Relaxed structures: Bi2Te3

A uniaxial stress strained Bi2Te3 along [1-100]. Positive strain is tensile. The atoms and the rest of the lattice relaxed, so that the only stress is the imposed one.

Bi2Te3 (R-3m), relaxed in HSE06+D3 (VASP):
{"group": "R-3m", "cell": {"a": 4.377, "c": 31.276}, "sites": [["Bi", "6c", 0, 0, 0.3983], ["Te", "3a", 0, 0, 0], ["Te", "6c", 0, 0, 0.214]]}

Bi2Te3 (R-3m), relaxed in vdW-DF-C09 (SIESTA):
{"group": "R-3m", "cell": {"a": 4.42, "c": 30.557}, "sites": [["Bi", "6c", 0, 0, 0.3998], ["Te", "3a", 0, 0, 0], ["Te", "6c", 0, 0, 0.2099]]}

Bi2Te3 (R-3m), -1.2% uniaxial strain along [1-100], relaxed in r2SCAN+D3(BJ) (our DFT code):
{"group": "C2/m", "cell": {"a": 7.518, "b": 4.407, "c": 10.784, "beta": 102.97}, "sites": [["Bi", "4i", 0.1018, 0.5, 0.8052], ["Te", "2a", 0, 0, 0], ["Te", "4i", 0.2141, 0, 0.6416]]}

Bi2Te3 (R-3m), -1.2% uniaxial strain along [1-100], relaxed in rVV10 (our DFT code):
{"group": "C2/m", "cell": {"a": 7.687, "b": 4.506, "c": 10.682, "beta": 103.42}, "sites": [["Bi", "4i", 0.1002, 0.5, 0.8002], ["Te", "2a", 0, 0, 0], ["Te", "4i", 0.2109, 0, 0.632]]}

Bi2Te3 (R-3m), -1.2% uniaxial strain along [1-100], relaxed in r2SCAN+D4 (VASP):
{"group": "C2/m", "cell": {"a": 7.529, "b": 4.414, "c": 10.849, "beta": 102.91}, "sites": [["Bi", "4i", 0.1021, 0.5, 0.8064], ["Te", "2a", 0, 0, 0], ["Te", "4i", 0.2147, 0, 0.6435]]}

Bi2Te3 (R-3m), -1.2% uniaxial strain along [1-100], relaxed in HSE06+D3 (VASP):
{"group": "C2/m", "cell": {"a": 7.49, "b": 4.391, "c": 10.766, "beta": 102.97}, "sites": [["Bi", "4i", 0.1016, 0.5, 0.8054], ["Te", "2a", 0, 0, 0], ["Te", "4i", 0.2142, 0, 0.6424]]}

Bi2Te3 (R-3m), -2.4% uniaxial strain along [1-100], relaxed in r2SCAN+D3(BJ) (our DFT code):
{"group": "C2/m", "cell": {"a": 7.427, "b": 4.424, "c": 10.801, "beta": 102.25}, "sites": [["Bi", "4i", 0.1019, 0.5, 0.8053], ["Te", "2a", 0, 0, 0], ["Te", "4i", 0.2145, 0, 0.6416]]}

Bi2Te3 (R-3m), -2.4% uniaxial strain along [1-100], relaxed in rVV10 (our DFT code):
{"group": "C2/m", "cell": {"a": 7.594, "b": 4.522, "c": 10.704, "beta": 102.74}, "sites": [["Bi", "4i", 0.1003, 0.5, 0.8004], ["Te", "2a", 0, 0, 0], ["Te", "4i", 0.2111, 0, 0.6322]]}

Bi2Te3 (R-3m), -2.4% uniaxial strain along [1-100], relaxed in r2SCAN+D4 (VASP):
{"group": "C2/m", "cell": {"a": 7.438, "b": 4.429, "c": 10.869, "beta": 102.19}, "sites": [["Bi", "4i", 0.1023, 0.5, 0.8065], ["Te", "2a", 0, 0, 0], ["Te", "4i", 0.2152, 0, 0.6436]]}

Bi2Te3 (R-3m), -2.4% uniaxial strain along [1-100], relaxed in HSE06+D3 (VASP):
{"group": "C2/m", "cell": {"a": 7.399, "b": 4.405, "c": 10.755, "beta": 102.33}, "sites": [["Bi", "4i", 0.1016, 0.5, 0.8052], ["Te", "2a", 0, 0, 0], ["Te", "4i", 0.2142, 0, 0.6417]]}

Bi2Te3 (R-3m), -3.6% uniaxial strain along [1-100], relaxed in r2SCAN+D3(BJ) (our DFT code):
{"group": "C2/m", "cell": {"a": 7.336, "b": 4.441, "c": 10.82, "beta": 101.54}, "sites": [["Bi", "4i", 0.1021, 0.5, 0.8054], ["Te", "2a", 0, 0, 0], ["Te", "4i", 0.215, 0, 0.6417]]}

Bi2Te3 (R-3m), -3.6% uniaxial strain along [1-100], relaxed in rVV10 (our DFT code):
{"group": "C2/m", "cell": {"a": 7.501, "b": 4.538, "c": 10.729, "beta": 102.07}, "sites": [["Bi", "4i", 0.1006, 0.5, 0.8006], ["Te", "2a", 0, 0, 0], ["Te", "4i", 0.2114, 0, 0.6324]]}

Bi2Te3 (R-3m), -3.6% uniaxial strain along [1-100], relaxed in LDA (VASP):
{"group": "C2/m", "cell": {"a": 7.289, "b": 4.415, "c": 10.332, "beta": 102.14}, "sites": [["Bi", "4i", 0.1001, 0.5, 0.7995], ["Te", "2a", 0, 0, 0], ["Te", "4i", 0.2089, 0, 0.6261]]}

Bi2Te3 (R-3m), -3.6% uniaxial strain along [1-100], relaxed in r2SCAN+D4 (VASP):
{"group": "C2/m", "cell": {"a": 7.347, "b": 4.449, "c": 10.884, "beta": 101.44}, "sites": [["Bi", "4i", 0.1026, 0.5, 0.8066], ["Te", "2a", 0, 0, 0], ["Te", "4i", 0.2158, 0, 0.6437]]}

Bi2Te3 (R-3m), -3.6% uniaxial strain along [1-100], relaxed in HSE06+D3 (VASP):
{"group": "C2/m", "cell": {"a": 7.308, "b": 4.422, "c": 10.785, "beta": 101.57}, "sites": [["Bi", "4i", 0.1019, 0.5, 0.8056], ["Te", "2a", 0, 0, 0], ["Te", "4i", 0.215, 0, 0.6422]]}

Bi2Te3 (R-3m), -3.6% uniaxial strain along [1-100], relaxed in vdW-DF-C09 (SIESTA):
{"group": "C2/m", "cell": {"a": 7.381, "b": 4.476, "c": 10.541, "beta": 101.91}, "sites": [["Bi", "4i", 0.101, 0.5, 0.8008], ["Te", "2a", 0, 0, 0], ["Te", "4i", 0.2107, 0, 0.6296]]}

Bi2Te3 (R-3m), -3.6% uniaxial strain along [1-100], other dimensions held, relaxed in r2SCAN+D3(BJ) (our DFT code):
{"group": "C2/m", "cell": {"a": 7.335, "b": 4.393, "c": 10.739, "beta": 103.16}, "sites": [["Bi", "4i", 0.0977, 0.5, 0.8036], ["Te", "2a", 0, 0, 0], ["Te", "4i", 0.2056, 0, 0.6372]]}

Bi2Te3 (R-3m), -3.6% uniaxial strain along [1-100], other dimensions held, relaxed in rVV10 (our DFT code):
{"group": "C2/m", "cell": {"a": 7.5, "b": 4.492, "c": 10.637, "beta": 103.59}, "sites": [["Bi", "4i", 0.0978, 0.5, 0.7993], ["Te", "2a", 0, 0, 0], ["Te", "4i", 0.2046, 0, 0.6286]]}

Bi2Te3 (R-3m), -3.6% uniaxial strain along [1-100], other dimensions held, relaxed in r2SCAN+D4 (VASP):
{"group": "C2/m", "cell": {"a": 7.346, "b": 4.399, "c": 10.802, "beta": 103.1}, "sites": [["Bi", "4i", 0.0978, 0.5, 0.8046], ["Te", "2a", 0, 0, 0], ["Te", "4i", 0.2059, 0, 0.6388]]}

Bi2Te3 (R-3m), -3.6% uniaxial strain along [1-100], other dimensions held, relaxed in HSE06+D3 (VASP):
{"group": "C2/m", "cell": {"a": 7.308, "b": 4.377, "c": 10.672, "beta": 103.19}, "sites": [["Bi", "4i", 0.0974, 0.5, 0.8031], ["Te", "2a", 0, 0, 0], ["Te", "4i", 0.2053, 0, 0.6364]]}
